Relaxed structures: FeCo2Pt

Films of FeCo2Pt with (010) faces were cut to different thicknesses. Each has the bulk's composition, and bare surfaces. Indices refer to the conventional cell of the ordered crystal (C2/m). On the hexagonal axes of the simpler crystal in which Fe and Pt aren't told apart, (010) is of the type {11-20}. The in-plane lattice was held at the bulk's, and all atoms relaxed.

The (010) surface of FeCo2Pt (C2/m), 3.9 Å film, spin-polarized, relaxed in LDA:
12
Lattice="4.3974 0.0001 0 -1.594 8.1725 0 0 0 15.58" pbc="T T F"
Pt -0.797 4.086 6.464
Fe 2.199 0 6.634
Co 0.776 2.107 6.68
Co 2.027 6.065 6.68
Pt 0 0 7.79
Co 2.909 2.047 7.79
Fe 1.402 4.086 7.79
Co -0.106 6.126 7.79
Fe 2.199 0 8.946
Co 0.776 2.107 8.9
Co 2.027 6.065 8.9
Pt -0.797 4.086 9.116

The (010) surface of FeCo2Pt (C2/m), 5.2 Å film, spin-polarized, relaxed in LDA:
16
Lattice="4.3974 0.0001 0 -1.594 8.1725 0 0 0 16.87" pbc="T T F"
Pt -0.797 4.086 6.523
Fe 2.199 0 6.601
Co 0.758 2.127 6.748
Co 2.046 6.046 6.748
Pt 0 0 7.639
Co 2.876 2.028 7.753
Fe 1.402 4.086 7.793
Co -0.072 6.144 7.753
Fe 2.199 0 9.077
Co 0.725 2.058 9.117
Co 2.079 6.114 9.117
Pt -0.797 4.086 9.231
Co 2.843 1.959 10.122
Co -0.039 6.213 10.122
Pt 0 0 10.347
Fe 1.402 4.086 10.269

The (010) surface of FeCo2Pt (C2/m), 6.4 Å film, spin-polarized, relaxed in LDA:
20
Lattice="4.3974 0.0001 0 -1.594 8.1725 0 0 0 18.16" pbc="T T F"
Pt -0.797 4.086 6.503
Fe 2.199 0 6.619
Co 0.768 2.115 6.732
Co 2.036 6.058 6.732
Pt 0 0 7.686
Co 2.884 2.007 7.771
Fe 1.402 4.086 7.774
Co -0.08 6.165 7.771
Fe 2.199 0 9.08
Co 0.765 2.048 9.08
Pt -0.797 4.086 9.08
Co 2.038 6.125 9.08
Co 2.884 2.007 10.389
Fe 1.402 4.086 10.386
Co -0.08 6.165 10.389
Pt 0 0 10.474
Co 0.768 2.115 11.428
Co 2.036 6.058 11.428
Fe 2.199 0 11.541
Pt -0.797 4.086 11.657

The (010) surface of FeCo2Pt (C2/m), 7.7 Å film, spin-polarized, relaxed in LDA:
24
Lattice="4.3974 0.0001 0 -1.594 8.1725 0 0 0 19.45" pbc="T T F"
Pt -0.797 4.086 6.492
Fe 2.199 0 6.618
Co 0.744 2.111 6.742
Co 2.06 6.061 6.742
Pt 0 0 7.707
Co 2.865 2.017 7.756
Fe 1.402 4.086 7.774
Co -0.062 6.156 7.756
Fe 2.199 0 9.076
Co 0.764 2.069 9.092
Pt -0.797 4.086 9.089
Co 2.039 6.104 9.092
Pt 0 0 10.361
Co 2.836 2.018 10.358
Fe 1.402 4.086 10.374
Co -0.033 6.155 10.358
Fe 2.199 0 11.676
Co 0.735 2.069 11.694
Pt -0.797 4.086 11.743
Co 2.068 6.103 11.694
Co 2.857 1.975 12.708
Co -0.053 6.197 12.708
Fe 1.402 4.086 12.832
Pt 0 0 12.958
